Relaxed structures: W2MoSiC4

Films of W2MoSiC4 with (11-20) faces were cut to different thicknesses. Each has the bulk's composition, and bare surfaces. Indices refer to the conventional cell of the ordered crystal (P3m1). The in-plane lattice was held at the bulk's, and all atoms relaxed.

W2MoSiC4 (P3m1), relaxed in PBEsol:
{"group": "P3m1", "cell": {"a": 3.104, "c": 11.464}, "sites": [["C", "1a", 0, 0, 0.77], ["C", "1b", "1/3", "2/3", 0.5136], ["C", "1b", "1/3", "2/3", 0.9877], ["C", "1c", "2/3", "1/3", 0.2547], ["Mo", "1b", "1/3", "2/3", 0.1714], ["Si", "1a", 0, 0, 0.9406], ["W", "1b", "1/3", "2/3", 0.6868], ["W", "1c", "2/3", "1/3", 0.4271]]}

W2MoSiC4 (P3m1), relaxed in r2SCAN+SOC:
{"group": "P3m1", "cell": {"a": 3.128, "c": 11.442}, "sites": [["C", "1a", 0, 0, 0.7687], ["C", "1b", "1/3", "2/3", 0.5137], ["C", "1b", "1/3", "2/3", 0.986], ["C", "1c", "2/3", "1/3", 0.2552], ["Mo", "1b", "1/3", "2/3", 0.1726], ["Si", "1a", 0, 0, 0.9403], ["W", "1b", "1/3", "2/3", 0.6871], ["W", "1c", "2/3", "1/3", 0.4284]]}

The (11-20) surface of W2MoSiC4 (P3m1), 4.7 Å film, relaxed in r2SCAN:
24
Lattice="11.4396 0 0 0 5.4188 0 0 0 16.1037" pbc="T T F"
C 5.545 0.69 6.239
C 2.566 2.702 6.434
C 8.681 4.617 6.396
C 11.429 0.943 6.523
W 6.717 4.665 6.715
Mo 9.536 0.926 6.83
W 3.661 1.089 6.752
Si 0.814 2.524 6.761
Si 0.696 0.003 8.052
W 6.228 1.565 8.052
C 8.23 2.147 8.052
W 3.642 3.345 8.052
C 5.661 3.55 8.052
C 0.038 3.65 8.052
Mo 9.348 3.74 8.052
C 2.607 5.295 8.052
Mo 9.536 0.926 9.273
Si 0.814 2.524 9.342
W 3.661 1.089 9.352
W 6.717 4.665 9.388
C 11.429 0.943 9.581
C 2.566 2.702 9.669
C 8.681 4.617 9.708
C 5.545 0.69 9.865

The (11-20) surface of W2MoSiC4 (P3m1), 4.7 Å film, relaxed in PBEsol:
24
Lattice="11.4644 0 0 0 5.3764 0 0 0 16.1037" pbc="T T F"
C 5.575 0.678 6.249
C 2.585 2.655 6.446
C 8.721 4.597 6.388
C 11.424 0.929 6.521
W 6.76 4.619 6.728
W 3.686 1.048 6.76
Mo 9.533 0.954 6.825
Si 0.817 2.499 6.766
Si 0.685 0.01 8.052
W 6.226 1.574 8.052
C 8.212 2.162 8.052
W 3.647 3.323 8.052
C 5.658 3.541 8.052
C 0.022 3.622 8.052
Mo 9.379 3.728 8.052
C 2.606 5.224 8.052
W 3.686 1.048 9.344
Mo 9.533 0.954 9.279
Si 0.817 2.499 9.337
W 6.76 4.619 9.375
C 11.424 0.929 9.582
C 2.585 2.655 9.658
C 8.721 4.597 9.716
C 5.575 0.678 9.855

The (11-20) surface of W2MoSiC4 (P3m1), 4.7 Å film, relaxed in r2SCAN+SOC:
24
Lattice="11.4416 0 0 0 5.4173 0 0 0 16.1037" pbc="T T F"
C 5.54 0.69 6.243
C 2.573 2.705 6.436
C 8.679 4.613 6.397
C 11.435 0.945 6.522
W 6.718 4.663 6.719
Mo 9.539 0.923 6.833
W 3.66 1.086 6.753
Si 0.818 2.524 6.763
Si 0.692 0.006 8.052
W 6.229 1.564 8.052
C 8.229 2.145 8.052
W 3.64 3.356 8.052
C 5.658 3.548 8.052
C 0.04 3.651 8.052
Mo 9.352 3.737 8.052
C 2.608 5.288 8.052
Mo 9.539 0.923 9.271
Si 0.818 2.524 9.341
W 3.66 1.086 9.351
W 6.718 4.663 9.385
C 11.435 0.945 9.582
C 2.573 2.705 9.668
C 8.679 4.613 9.707
C 5.54 0.69 9.86

The (11-20) surface of W2MoSiC4 (P3m1), 6.2 Å film, relaxed in r2SCAN (doubtful: the cells may differ in a second way, such as a distortion that only some of them made, so their differences needn't come from the stated change):
32
Lattice="11.4396 0 0 0 5.4188 0 0 0 17.6555" pbc="T T F"
C 0.038 1.291 6.585
C 2.769 2.947 6.576
C 5.251 5.175 6.609
C 8.144 5.076 6.744
Si 0.971 2.807 6.849
Mo 9.533 1.108 6.945
W 3.927 1.259 6.934
W 6.676 3.774 6.955
W 3.944 3.972 7.846
C 8.185 2.349 7.94
Si 0.721 0.309 8.017
C 2.654 0.301 8.016
C 5.261 2.348 7.992
C 0.164 3.951 8.02
W 6.676 0.898 8.072
Mo 9.398 3.978 8.179
Mo 9.398 1.269 9.476
C 0.164 1.241 9.635
Si 0.721 3.018 9.639
C 2.654 3.011 9.64
W 6.676 3.608 9.583
C 5.261 5.058 9.663
C 8.185 5.058 9.716
W 3.944 1.263 9.81
W 6.676 1.065 10.701
Mo 9.533 3.817 10.711
W 3.927 3.968 10.721
Si 0.971 0.098 10.807
C 8.144 2.366 10.911
C 5.251 2.466 11.046
C 2.769 0.238 11.079
C 0.038 4 11.071

The (11-20) surface of W2MoSiC4 (P3m1), 6.2 Å film, relaxed in r2SCAN+SOC (doubtful: the cells may differ in a second way, such as a distortion that only some of them made, so their differences needn't come from the stated change):
32
Lattice="11.4416 0 0 0 5.4173 0 0 0 17.6555" pbc="T T F"
C 0.037 1.288 6.584
C 2.769 2.943 6.578
C 5.252 5.174 6.611
C 8.148 5.075 6.742
Si 0.97 2.804 6.849
Mo 9.533 1.11 6.942
W 3.928 1.258 6.938
W 6.679 3.774 6.956
W 3.944 3.969 7.846
C 8.186 2.352 7.937
Si 0.721 0.306 8.016
C 2.654 0.3 8.017
C 5.263 2.352 7.992
C 0.164 3.948 8.021
W 6.677 0.901 8.068
Mo 9.399 3.981 8.18
Mo 9.399 1.272 9.476
C 0.164 1.239 9.635
Si 0.721 3.015 9.64
C 2.654 3.009 9.638
W 6.677 3.609 9.588
C 5.263 5.061 9.663
C 8.186 5.06 9.719
W 3.944 1.26 9.81
W 6.679 1.065 10.7
Mo 9.533 3.819 10.713
W 3.928 3.966 10.718
Si 0.97 0.095 10.806
C 8.148 2.366 10.913
C 5.252 2.465 11.044
C 2.769 0.234 11.077
C 0.037 3.996 11.071
